Crystal record: HfZrSi (Ima2)

This crystal was modelled from Hf2Si (I4/mcm) by replacing 50% of the Hf by Zr in an ordered pattern.

How was it computed?
We optimised the atoms and lattice with plane-wave r2SCAN in our DFT code, keeping the symmetry. For comparison we relaxed it with PBEsol (our DFT code) and the machine-learned potential PET-OMat-S.

Computing times, on virtual CPUs of a shared AMD EPYC server
Method | k-points | One run
r2SCAN (our DFT code) | 9×9×9 | 1.9 min on 1 CPU
r2SCAN (VASP) | 9×9×9 | not given
PBEsol (our DFT code) | 9×9×9 | 71 s on 1 CPU
r2SCAN+SOC (our DFT code) | 9×9×9 | 2.8 min on 2 CPUs
HSE06 (our DFT code) | 7×7×7 | 67 s on 6 CPUs
PET-OMat-S | n/a | under 1 s on 1 CPU
One run is the wall time to compute the 6-atom cell from scratch, at fixed geometry with those k-points, plus any analysis of its bands, orbitals and charges, which differs between methods.

The density of states is a broadened average over interpolated bands, and can be 20% or more from the value at the Fermi level itself.

What does the calculation predict?
Property | r2SCAN | PBEsol | PET-OMat-S
Formation energy (eV/atom) | −0.809 | −0.820 | −0.757
Volume per atom (Å³) | 18.97 | 18.52 | 19.12
Bulk modulus (GPa) | n/a | 142 | 129
Density of states at E_F (states/eV per atom) | 0.40 | 0.45 | n/a
Shear modulus (GPa) | n/a | 98 | 88
Debye temperature from elasticity (K) | n/a | 413 | 394
Highest phonon at Γ (cm⁻¹) | 344 | 348 | 334

It has no band gap in r2SCAN, and the states at the Fermi level are mainly Zr d and Hf d. It has none in HSE06 either.

What is known of its stability?
At 0 K, r2SCAN finds no imaginary vibration at the zone centre.

Where are the atoms?
The crystal is orthorhombic (Ima2). Its primitive cell in JSON:
{"lattice_angstrom": [[-3.297, -3.2971, -2.6178], [3.297, -3.2971, 2.6178], [-3.297, 3.2971, 2.6178]], "species": ["Si", "Si", "Hf", "Hf", "Zr", "Zr"], "fractional": [[0.0006, 0.7506, 0.75], [0.0006, 0.2506, 0.25], [0.1854, 0.8425, 0.3429], [0.4996, 0.3425, 0.1571], [0.8143, 0.157, 0.6573], [0.4997, 0.657, 0.8427]]}